Computed properties of Fe3CoPdCu (P3m1)

This crystal was built from Fe3CoPdNi (P3m1; itself made from CoFe by substitution) by replacing Ni by Cu.

We optimised the atoms and lattice with plane-wave PBEsol in VASP, keeping the symmetry. We then ran the hybrid HSE06 (our DFT code) on the result.

Computing times, on virtual CPUs of a shared AMD EPYC server
Method | k-points | One run
PBEsol (VASP) | 11×11×8 | not given
MS-PBEl (VASP) | 11×11×8 | not given
r2SCAN (our DFT code) | 11×11×8 | 1.8 min on 1 CPU
HSE06 (our DFT code) | 9×9×7 | 90 s on 12 CPUs
HISS (our DFT code) | 9×9×7 | 77 s on 12 CPUs
PBEsol+DMFT (w2dynamics) | 14×14×10 | not given
One run is the wall time to compute the 6-atom cell from scratch, at fixed geometry with those k-points, plus any analysis of its bands, orbitals and charges, which differs between methods. DMFT's k-points and times are for primitive cells, which can have fewer atoms, and one run covers its bands and all the iterations of its loop.

The anisotropy is the energy with the spins across an axis, as a mean over such directions, less that with them along it. Here that axis is the crystal's main axis of symmetry. It is the spin-orbit part alone, with no dipolar or shape energy, for a perfectly ordered crystal at 0 K, from the magnetic force theorem on a finer k-mesh than the one listed (in the first method, 19×19×13). In tests on 17 metals, PBEsol gave the measured sign for 16, but came within a factor of two for only 10. HSE06 tends to make a metal's bands too wide and its moments too large, so a GGA is often nearer to measurement. Bulk Fe3CoPdCu was computed with parallel spins. At its relaxed geometry under PBEsol, the lower of two antiparallel starts ends about 35 meV per magnetic atom higher, and no other order was tried.

Formation energy (eV/atom): PBEsol gives 0.075
Spin moment per atom (μB): PBEsol gives 1.62, HSE06 gives 1.83
Volume per atom (Å³): PBEsol gives 11.81
Magnetocrystalline anisotropy (positive for an easy axis), in meV/atom: PBEsol gives −0.028

It has no band gap in PBEsol. It has none in HSE06 or HISS either. Dynamical mean-field theory (PBEsol+DMFT in w2dynamics; U = 7.3 eV and J = 0.88 eV on Co d; U = 6.6 eV and J = 0.82 eV on Fe d; U = 5.1 eV and J = 0.7 eV on Pd d) describes the paramagnet at 600 K. Such results depend on U and J. The paramagnet is a bad metal, in which d electrons of Fe scatter too strongly to form quasiparticles, so it has no mass enhancement. It has unscreened d moments of up to 2.3 μB.

At 0 K, the machine-learned potential PET-OMat-S finds no imaginary vibration in a supercell of 48 atoms. In PBEsol it is unstable against its elements.

{"space_group": "P3m1 (No. 156)", "abc_angstrom": [4.033, 4.033, 5.032], "angles": [90, 90, 120], "sites": [["Fe", "1a", 0, 0, 0.003], ["Fe", "1b", 0.3333, 0.6667, 0.81], ["Fe", "1c", 0.6667, 0.3333, 0.1724], ["Co", "1c", 0.6667, 0.3333, 0.7161], ["Cu", "1b", 0.3333, 0.6667, 0.2992], ["Pd", "1a", 0, 0, 0.4994]]}